Relaxed structures: BeHgS2

Films of BeHgS2 with (100) faces were cut to different thicknesses. Each has the bulk's composition, and bare surfaces. Indices refer to the conventional cell of the ordered crystal (Pna21). The in-plane lattice was held at the bulk's, and all atoms relaxed.

BeHgS2 (Pna21), relaxed in HSE06:
{"group": "Pna2_1", "cell": {"a": 6.448, "b": 7.628, "c": 6.23}, "sites": [["Be", "4a", 0.0702, 0.6256, 0.0059], ["Hg", "4a", 0.0883, 0.1246, 0], ["S", "4a", 0.0508, 0.5941, 0.6666], ["S", "4a", 0.1121, 0.1547, 0.5953]]}

BeHgS2 (Pna21), relaxed in PBEsol:
{"group": "Pna2_1", "cell": {"a": 6.405, "b": 7.573, "c": 6.199}, "sites": [["Be", "4a", 0.071, 0.6257, 0.0059], ["Hg", "4a", 0.0881, 0.1253, 0.9993], ["S", "4a", 0.0511, 0.5938, 0.6673], ["S", "4a", 0.1116, 0.1545, 0.5952]]}

BeHgS2 (Pna21), relaxed in r2SCAN:
{"group": "Pna2_1", "cell": {"a": 6.446, "b": 7.649, "c": 6.249}, "sites": [["Be", "4a", 0.0702, 0.6254, 0.0059], ["Hg", "4a", 0.0863, 0.1251, 0.9994], ["S", "4a", 0.0508, 0.5934, 0.6676], ["S", "4a", 0.1121, 0.1553, 0.5949]]}

The (100) surface of BeHgS2 (Pna21), 6.4 Å film, relaxed in HSE06:
16
Lattice="7.629 0 0 0 6.2293 0 0 0 17.6314" pbc="T T F"
S 1.209 5.664 6.388
S 4.479 5.115 6.723
Hg 1.081 3.339 7.085
Be 4.697 3.232 7.343
Hg 6.614 6.12 7.338
S 3.102 2.018 7.549
Be 2.856 6.113 7.602
S 6.479 2.439 7.946
S 2.664 5.554 9.686
Be 6.671 2.998 10.03
S 6.916 5.132 10.083
Be 0.883 0.117 10.288
Hg 2.799 3.006 10.293
Hg 4.895 0.225 10.546
S 0.664 2.001 10.908
S 5.024 2.549 11.243

The (100) surface of BeHgS2 (Pna21), 6.4 Å film, relaxed in PBEsol:
16
Lattice="7.5733 0 0 0 6.199 0 0 0 17.6314" pbc="T T F"
S 1.194 5.647 6.398
S 4.458 5.099 6.714
Hg 1.057 3.34 7.119
Be 4.664 3.226 7.357
Hg 6.574 6.075 7.453
S 3.075 2.002 7.55
Be 2.838 6.07 7.608
S 6.433 2.415 7.963
S 2.647 5.515 9.668
Be 6.625 2.971 10.023
S 6.862 5.101 10.081
Hg 2.787 2.975 10.178
Be 0.877 0.127 10.275
Hg 4.844 0.24 10.512
S 0.671 2 10.917
S 4.98 2.547 11.233

The (100) surface of BeHgS2 (Pna21), 6.4 Å film, relaxed in r2SCAN:
16
Lattice="7.6495 0 0 0 6.2487 0 0 0 17.6314" pbc="T T F"
S 1.213 5.685 6.386
S 4.489 5.131 6.723
Hg 1.084 3.355 7.11
Be 4.71 3.244 7.34
Hg 6.632 6.128 7.345
S 3.117 2.021 7.539
Be 2.863 6.134 7.601
S 6.49 2.446 7.948
S 2.666 5.57 9.683
Be 6.688 3.01 10.03
S 6.942 5.146 10.093
Be 0.886 0.12 10.291
Hg 2.807 3.004 10.287
Hg 4.909 0.231 10.522
S 0.664 2.007 10.908
S 5.037 2.561 11.245

The (100) surface of BeHgS2 (Pna21), 9.6 Å film, relaxed in HSE06:
24
Lattice="7.629 0 0 0 6.2293 0 0 0 20.8337" pbc="T T F"
S 1.189 5.703 6.378
S 4.47 5.151 6.735
Hg 1.008 3.378 7.032
Be 4.681 3.265 7.321
S 3.067 2.048 7.504
Hg 6.613 6.126 7.452
Be 2.828 6.118 7.61
S 6.449 2.453 7.951
S 2.632 5.582 9.688
Hg 2.819 3.044 10
Be 6.694 3.041 10.012
S 6.925 5.152 10.001
S 0.704 2.038 10.833
Be 0.935 6.156 10.822
Hg 4.81 6.158 10.834
S 4.997 2.468 11.146
S 1.18 5.567 12.883
Be 4.801 3.003 13.223
S 4.562 5.162 13.329
Hg 1.016 3.011 13.382
Be 2.948 0.15 13.513
Hg 6.621 0.264 13.801
S 3.159 2.036 14.098
S 6.441 2.588 14.456

The (100) surface of BeHgS2 (Pna21), 9.6 Å film, relaxed in PBEsol:
24
Lattice="7.5733 0 0 0 6.199 0 0 0 20.8337" pbc="T T F"
S 1.178 5.683 6.397
S 4.437 5.134 6.733
Hg 0.979 3.379 7.09
Be 4.641 3.26 7.349
S 3.037 2.03 7.504
Hg 6.565 6.082 7.514
Be 2.811 6.086 7.631
S 6.395 2.424 7.977
S 2.621 5.556 9.692
Hg 2.803 3.034 9.957
Be 6.641 3.02 10.013
S 6.868 5.123 10.006
S 0.705 2.023 10.828
Be 0.933 6.12 10.82
Hg 4.771 6.133 10.877
S 4.953 2.457 11.141
S 1.178 5.524 12.857
Be 4.763 2.987 13.203
Hg 1.008 2.982 13.32
S 4.536 5.129 13.33
Be 2.932 0.16 13.485
Hg 6.594 0.279 13.744
S 3.136 2.035 14.101
S 6.395 2.583 14.437

The (100) surface of BeHgS2 (Pna21), 9.6 Å film, relaxed in r2SCAN:
24
Lattice="7.6495 0 0 0 6.2487 0 0 0 20.8337" pbc="T T F"
S 1.197 5.721 6.372
S 4.481 5.165 6.733
Hg 1.012 3.394 7.06
Be 4.693 3.276 7.317
Hg 6.634 6.137 7.443
S 3.083 2.052 7.504
Be 2.839 6.143 7.605
S 6.459 2.456 7.949
S 2.636 5.604 9.684
Be 6.71 3.049 10.009
Hg 2.82 3.06 10.024
S 6.952 5.161 10.004
S 0.698 2.037 10.83
Be 0.94 6.173 10.824
Hg 4.829 6.184 10.809
S 5.014 2.48 11.15
S 1.19 5.581 12.884
Be 4.811 3.019 13.229
S 4.567 5.176 13.33
Hg 1.016 3.013 13.391
Be 2.956 0.151 13.516
Hg 6.637 0.27 13.774
S 3.168 2.041 14.101
S 6.453 2.597 14.462

The (100) surface of BeHgS2 (Pna21), 12.8 Å film, relaxed in HSE06:
32
Lattice="7.629 0 0 0 6.2293 0 0 0 24.036" pbc="T T F"
S 1.19 5.72 6.374
S 4.481 5.167 6.723
Hg 1.01 3.394 7.015
Be 4.688 3.28 7.3
S 3.074 2.06 7.478
Hg 6.62 6.131 7.48
Be 2.835 6.125 7.603
S 6.452 2.467 7.939
S 2.654 5.601 9.681
Hg 2.87 3.074 9.945
Be 6.696 3.064 9.992
S 6.938 5.167 10.008
S 0.729 2.041 10.767
Be 0.961 6.147 10.832
Hg 4.82 6.169 10.899
S 5.015 2.473 11.145
S 1.201 5.588 12.891
Hg 1.005 3.054 13.137
Be 4.776 3.033 13.203
S 4.544 5.155 13.269
S 3.123 2.052 14.028
Be 2.882 6.179 14.044
Hg 6.684 6.189 14.091
S 6.468 2.486 14.355
S 2.637 5.582 16.097
Be 6.649 3.01 16.433
Hg 2.805 3.016 16.556
S 6.888 5.174 16.558
Be 0.874 0.166 16.736
Hg 4.825 0.279 17.021
S 0.666 2.053 17.313
S 5.004 2.606 17.662

The (100) surface of BeHgS2 (Pna21), 12.8 Å film, relaxed in PBEsol:
32
Lattice="7.5733 0 0 0 6.199 0 0 0 24.036" pbc="T T F"
S 1.184 5.7 6.4
S 4.448 5.152 6.737
Hg 0.984 3.395 7.086
Be 4.648 3.274 7.342
S 3.045 2.042 7.494
Hg 6.576 6.089 7.54
Be 2.817 6.095 7.638
S 6.4 2.438 7.974
S 2.641 5.576 9.699
Hg 2.85 3.063 9.926
Be 6.648 3.042 10.004
S 6.891 5.135 10.021
S 0.73 2.025 10.775
Be 0.959 6.116 10.847
Hg 4.791 6.146 10.919
S 4.975 2.461 11.148
S 1.189 5.56 12.888
Hg 1.004 3.046 13.117
Be 4.746 3.016 13.189
S 4.517 5.124 13.261
S 3.105 2.036 14.015
Be 2.861 6.142 14.032
Hg 6.637 6.163 14.11
S 6.428 2.476 14.337
S 2.613 5.538 16.062
Be 6.603 2.995 16.398
Hg 2.789 2.989 16.496
S 6.831 5.141 16.541
Be 0.861 0.175 16.694
Hg 4.77 0.295 16.95
S 0.661 2.052 17.299
S 4.971 2.601 17.636

The (100) surface of BeHgS2 (Pna21), 12.8 Å film, relaxed in r2SCAN:
32
Lattice="7.6495 0 0 0 6.2487 0 0 0 24.036" pbc="T T F"
S 1.197 5.739 6.368
S 4.492 5.181 6.721
Hg 1.015 3.411 7.041
Be 4.701 3.291 7.297
S 3.089 2.064 7.478
Hg 6.64 6.143 7.473
Be 2.846 6.149 7.597
S 6.463 2.471 7.938
S 2.655 5.622 9.677
Hg 2.869 3.089 9.967
Be 6.714 3.071 9.99
S 6.962 5.175 10.013
S 0.723 2.041 10.769
Be 0.963 6.168 10.832
Hg 4.834 6.193 10.879
S 5.032 2.483 11.146
S 1.207 5.607 12.89
Be 4.788 3.043 13.204
Hg 1.009 3.069 13.157
S 4.548 5.165 13.266
S 3.137 2.051 14.023
Be 2.889 6.195 14.046
Hg 6.694 6.213 14.069
S 6.48 2.497 14.359
S 2.639 5.596 16.098
Be 6.67 3.025 16.439
Hg 2.816 3.019 16.563
S 6.914 5.188 16.558
Be 0.876 0.166 16.739
Hg 4.84 0.286 16.995
S 0.667 2.056 17.315
S 5.022 2.615 17.668

The (100) surface of BeHgS2 (Pna21), 16.0 Å film, relaxed in HSE06:
40
Lattice="7.629 0 0 0 6.2293 0 0 0 27.2383" pbc="T T F"
S 1.181 5.73 6.368
S 4.472 5.176 6.711
Hg 1.003 3.403 7.003
Be 4.679 3.289 7.286
S 3.066 2.068 7.467
Hg 6.61 6.137 7.475
Be 2.828 6.132 7.596
S 6.443 2.476 7.924
S 2.65 5.611 9.674
Hg 2.869 3.086 9.929
Be 6.688 3.072 9.974
S 6.928 5.174 9.999
S 0.724 2.046 10.743
Be 0.955 6.15 10.825
Hg 4.815 6.169 10.918
S 5.012 2.48 11.133
S 1.18 5.603 12.883
Hg 0.951 3.084 13.087
Be 4.772 3.051 13.184
S 4.53 5.163 13.276
S 3.099 2.049 13.962
Be 2.857 6.166 14.055
Hg 6.678 6.199 14.151
S 6.449 2.488 14.355
S 2.617 5.595 16.105
Hg 2.814 3.054 16.321
Be 6.674 3.035 16.413
S 6.905 5.16 16.495
S 0.701 2.059 17.239
Be 0.941 6.187 17.264
Hg 4.76 6.201 17.309
S 4.979 2.496 17.564
S 1.186 5.59 19.315
Be 4.802 3.017 19.642
Hg 1.019 3.022 19.763
S 4.563 5.182 19.772
Be 2.95 0.174 19.953
Hg 6.626 0.288 20.236
S 3.157 2.062 20.527
S 6.448 2.615 20.87

The (100) surface of BeHgS2 (Pna21), 16.0 Å film, relaxed in PBEsol:
40
Lattice="7.5733 0 0 0 6.199 0 0 0 27.2383" pbc="T T F"
S 1.173 5.71 6.404
S 4.438 5.161 6.736
Hg 0.975 3.404 7.084
Be 4.638 3.283 7.339
S 3.035 2.05 7.494
Hg 6.564 6.096 7.546
Be 2.807 6.102 7.64
S 6.39 2.447 7.97
S 2.635 5.585 9.702
Hg 2.846 3.075 9.923
Be 6.638 3.05 9.998
S 6.879 5.143 10.025
S 0.722 2.03 10.765
Be 0.952 6.119 10.851
Hg 4.781 6.146 10.942
S 4.97 2.467 11.146
S 1.169 5.576 12.894
Hg 0.953 3.075 13.087
Be 4.738 3.034 13.18
S 4.494 5.132 13.277
S 3.079 2.032 13.962
Be 2.835 6.133 14.058
Hg 6.62 6.174 14.151
S 6.404 2.476 14.345
S 2.603 5.566 16.092
Hg 2.792 3.047 16.296
Be 6.621 3.02 16.387
S 6.851 5.13 16.474
S 0.694 2.044 17.213
Be 0.935 6.15 17.241
Hg 4.727 6.174 17.315
S 4.939 2.486 17.536
S 1.184 5.547 19.269
Be 4.766 3.003 19.598
Hg 1.009 2.996 19.692
S 4.538 5.149 19.744
Be 2.936 0.184 19.899
Hg 6.598 0.304 20.154
S 3.135 2.062 20.502
S 6.4 2.611 20.834

The (100) surface of BeHgS2 (Pna21), 16.0 Å film, relaxed in r2SCAN:
40
Lattice="7.6495 0 0 0 6.2487 0 0 0 27.2383" pbc="T T F"
S 1.187 5.749 6.363
S 4.482 5.19 6.709
Hg 1.006 3.42 7.029
Be 4.69 3.3 7.283
S 3.08 2.072 7.466
Hg 6.629 6.15 7.47
Be 2.837 6.156 7.59
S 6.453 2.48 7.923
S 2.652 5.632 9.671
Hg 2.867 3.102 9.95
Be 6.704 3.079 9.973
S 6.952 5.182 10.004
S 0.717 2.046 10.745
Be 0.957 6.17 10.825
Hg 4.829 6.193 10.901
S 5.027 2.489 11.134
S 1.189 5.621 12.883
Hg 0.958 3.097 13.106
Be 4.783 3.061 13.184
S 4.537 5.174 13.275
S 3.112 2.05 13.963
Be 2.867 6.186 14.054
Hg 6.692 6.222 14.133
S 6.46 2.497 14.355
S 2.623 5.614 16.104
Hg 2.821 3.068 16.338
Be 6.693 3.045 16.413
S 6.933 5.17 16.493
S 0.698 2.058 17.234
Be 0.946 6.203 17.265
Hg 4.783 6.226 17.289
S 4.997 2.508 17.567
S 1.197 5.604 19.315
Be 4.813 3.032 19.648
Hg 1.021 3.025 19.769
S 4.57 5.196 19.773
Be 2.96 0.175 19.955
Hg 6.644 0.295 20.209
S 3.168 2.066 20.529
S 6.463 2.625 20.875
